Tetragonal Zr2MoGe2 from first principles

The starting structure is a calculated one from the Alexandria database (agm002980874).

Method
The DFT code relaxed the cell in r2SCAN, with the DFT code's soft PAW datasets, plane waves to 500 eV, Gaussian smearing of 0.1 eV. A copy was also relaxed with PBEsol and the machine-learned potential MACE-MPA-0.

Computing times, on virtual CPUs of a shared Intel Xeon server
Method | k-points | One run
r2SCAN | 5×5×9 | 89 s on 2 CPUs
PBEsol | 5×5×9 | 68 s on 1 CPU
r2SCAN (second run) | 5×5×9 | 50 s on 2 CPUs
HSE06 | 5×5×9 | 97 s on 8 CPUs
MACE-MPA-0 | n/a | under 1 s on 1 CPU
PBEsol+DMFT (w2dynamics) | 10×6×6 | not given
One run is the wall time to compute the 10-atom cell from scratch, at fixed geometry with those k-points, plus any analysis of its bands, orbitals and charges, which differs between methods. DMFT's k-points and times are for primitive cells, which can have fewer atoms, and one run covers its bands and all the iterations of its loop.

The density of states is a broadened average over interpolated bands, and can be 20% or more from the value at the Fermi level itself.

Structure
{"space_group": "P4/mbm (No. 127)", "abc_angstrom": [6.827, 6.827, 3.832], "angles": [90, 90, 90], "sites": [["Ge", "4h", 0.1315, 0.3685, 0.5], ["Zr", "4g", 0.3265, 0.1735, 0], ["Mo", "2b", 0, 0, 0.5]]}

Properties
Property | Method and value
Formation energy (eV/atom) | r2SCAN gives −0.745, PBEsol gives −0.752, MACE-MPA-0 gives −0.668
Volume per atom (Å³) | r2SCAN gives 17.86, PBEsol gives 17.43, MACE-MPA-0 gives 18.02
Bulk modulus (GPa) | PBEsol gives 166
Density of states at E_F (states/eV per atom) | r2SCAN gives 0.31, PBEsol gives 0.33
Shear modulus (GPa) | PBEsol gives 97
Debye temperature from elasticity (K) | PBEsol gives 441
Highest phonon at Γ (cm⁻¹) | PBEsol gives 299, MACE-MPA-0 gives 244

It has no band gap in r2SCAN, and the states at the Fermi level are mainly Mo d and Zr d. It has none in HSE06 either. Dynamical mean-field theory (PBEsol+DMFT in w2dynamics; U = 3.2 eV and J = 0.53 eV on Mo d) describes the paramagnet at 600 K. Such results depend on U and J. The paramagnet is a Fermi liquid. It has a mass enhancement of 1.1 and no large unscreened d moment.

Stability
At 0 K, PBEsol finds no imaginary vibration at the zone centre, though MACE-MPA-0 finds it unstable against strain.